Relaxed structures: HgAlSe

In HgAlSe, every Al atom was replaced by Ga or In. Each began in the structure of HgAlSe, and the atoms and the lattice relaxed within its symmetry.

HgAlSe (P-6m2), relaxed in PBEsol (VASP):
{"group": "P-6m2", "cell": {"a": 3.668, "c": 13.648}, "sites": [["Al", "2g", 0, 0, 0.1906], ["Hg", "1a", 0, 0, 0], ["Hg", "1b", 0, 0, 0.5], ["Se", "2h", "1/3", "2/3", 0.2797]]}

HgAlSe (P-6m2), relaxed in LDA (SIESTA):
{"group": "P-6m2", "cell": {"a": 3.6, "c": 13.075}, "sites": [["Al", "2g", 0, 0, 0.1959], ["Hg", "1a", 0, 0, 0], ["Hg", "1b", 0, 0, 0.5], ["Se", "2h", "1/3", "2/3", 0.2919]]}

HgGaSe (P-6m2), relaxed in r2SCAN (VASP) (doubtful):
{"group": "P-6m2", "cell": {"a": 3.736, "c": 13.937}, "sites": [["Ga", "2g", 0, 0, 0.1846], ["Hg", "1a", 0, 0, 0], ["Hg", "1b", 0, 0, 0.5], ["Se", "2h", "1/3", "2/3", 0.2698]]}

HgGaSe (P-6m2), relaxed in PBEsol (VASP):
{"group": "P-6m2", "cell": {"a": 3.695, "c": 13.446}, "sites": [["Ga", "2g", 0, 0, 0.1904], ["Hg", "1a", 0, 0, 0], ["Hg", "1b", 0, 0, 0.5], ["Se", "2h", "1/3", "2/3", 0.2811]]}

HgGaSe (P-6m2), relaxed in LDA (SIESTA):
{"group": "P-6m2", "cell": {"a": 3.632, "c": 12.798}, "sites": [["Ga", "2g", 0, 0, 0.1978], ["Hg", "1a", 0, 0, 0], ["Hg", "1b", 0, 0, 0.5], ["Se", "2h", "1/3", "2/3", 0.2974]]}

HgInSe (P-6m2), relaxed in PBEsol (VASP):
{"group": "P-6m2", "cell": {"a": 3.954, "c": 13.65}, "sites": [["Hg", "1a", 0, 0, 0], ["Hg", "1b", 0, 0, 0.5], ["In", "2g", 0, 0, 0.2008], ["Se", "2h", "1/3", "2/3", 0.2986]]}

HgInSe (P-6m2), relaxed in LDA (SIESTA):
{"group": "P-6m2", "cell": {"a": 3.821, "c": 12.971}, "sites": [["Hg", "1a", 0, 0, 0], ["Hg", "1b", 0, 0, 0.5], ["In", "2g", 0, 0, 0.2075], ["Se", "2h", "1/3", "2/3", 0.3195]]}

HgInSe (P-6m2), held on the lattice of HgAlSe, relaxed in r2SCAN (VASP):
{"group": "P-6m2", "cell": {"a": 3.722, "c": 14.091}, "sites": [["Hg", "1a", 0, 0, 0], ["Hg", "1b", 0, 0, 0.5], ["In", "2g", 0, 0, 0.1941], ["Se", "2h", "1/3", "2/3", 0.297]]}

HgInSe (P-6m2), held on the lattice of HgAlSe, relaxed in PBEsol (VASP):
{"group": "P-6m2", "cell": {"a": 3.669, "c": 13.656}, "sites": [["Hg", "1a", 0, 0, 0], ["Hg", "1b", 0, 0, 0.5], ["In", "2g", 0, 0, 0.1988], ["Se", "2h", "1/3", "2/3", 0.3088]]}

HgInSe (P-6m2), held on the lattice of HgAlSe, relaxed in LDA (SIESTA):
{"group": "P-6m2", "cell": {"a": 3.61, "c": 12.878}, "sites": [["Hg", "1a", 0, 0, 0], ["Hg", "1b", 0, 0, 0.5], ["In", "2g", 0, 0, 0.2061], ["Se", "2h", "1/3", "2/3", 0.3306]]}
